Relaxed structures: Co3NiCu2

In Co3NiCu2, every Co atom was replaced by Al, Rh or Ir. Each began in the structure of Co3NiCu2, and the atoms and the lattice relaxed within its symmetry.

Co3NiCu2 (P4mm), spin-polarized, relaxed in r2SCAN (VASP):
{"group": "P4mm", "cell": {"a": 2.473, "c": 10.83}, "sites": [["Co", "1a", 0, 0, 0.667], ["Co", "1a", 0, 0, 0.9937], ["Co", "1b", 0.5, 0.5, 0.508], ["Cu", "1a", 0, 0, 0.3364], ["Cu", "1b", 0.5, 0.5, 0.1657], ["Ni", "1b", 0.5, 0.5, 0.8292]]}

Al3NiCu2 (P4mm), unstable to distortion according to a learned potential, relaxed in PBEsol (VASP):
{"group": "P4mm", "cell": {"a": 3.065, "c": 8.076}, "sites": [["Al", "1a", 0, 0, 0.0062], ["Al", "1a", 0, 0, 0.6824], ["Al", "1b", 0.5, 0.5, 0.4823], ["Cu", "1a", 0, 0, 0.3332], ["Cu", "1b", 0.5, 0.5, 0.1667], ["Ni", "1b", 0.5, 0.5, 0.8292]]}

Rh3NiCu2 (P4mm), relaxed in PBEsol (VASP):
{"group": "P4mm", "cell": {"a": 2.649, "c": 10.574}, "sites": [["Cu", "1a", 0, 0, 0.3249], ["Cu", "1b", 0.5, 0.5, 0.1699], ["Ni", "1b", 0.5, 0.5, 0.8376], ["Rh", "1a", 0, 0, 0.672], ["Rh", "1a", 0, 0, 0.9989], ["Rh", "1b", 0.5, 0.5, 0.4967]]}

Ir3NiCu2 (P4mm), relaxed in PBEsol (VASP):
{"group": "P4mm", "cell": {"a": 2.677, "c": 10.61}, "sites": [["Cu", "1a", 0, 0, 0.3237], ["Cu", "1b", 0.5, 0.5, 0.1701], ["Ir", "1a", 0, 0, 0.0003], ["Ir", "1a", 0, 0, 0.6706], ["Ir", "1b", 0.5, 0.5, 0.4961], ["Ni", "1b", 0.5, 0.5, 0.8392]]}

Ir3NiCu2 (P4mm), held on the lattice of Co3NiCu2, relaxed in r2SCAN (VASP):
{"group": "P4mm", "cell": {"a": 2.473, "c": 10.83}, "sites": [["Cu", "1a", 0, 0, 0.3212], ["Cu", "1b", 0.5, 0.5, 0.1723], ["Ir", "1a", 0, 0, 0.0022], ["Ir", "1a", 0, 0, 0.6729], ["Ir", "1b", 0.5, 0.5, 0.4924], ["Ni", "1b", 0.5, 0.5, 0.839]]}

Ir3NiCu2 (P4mm), held on the lattice of Co3NiCu2, relaxed in PBEsol (VASP):
{"group": "P4mm", "cell": {"a": 2.459, "c": 10.62}, "sites": [["Cu", "1a", 0, 0, 0.3206], ["Cu", "1b", 0.5, 0.5, 0.1728], ["Ir", "1a", 0, 0, 0.0031], ["Ir", "1a", 0, 0, 0.6727], ["Ir", "1b", 0.5, 0.5, 0.4915], ["Ni", "1b", 0.5, 0.5, 0.8393]]}
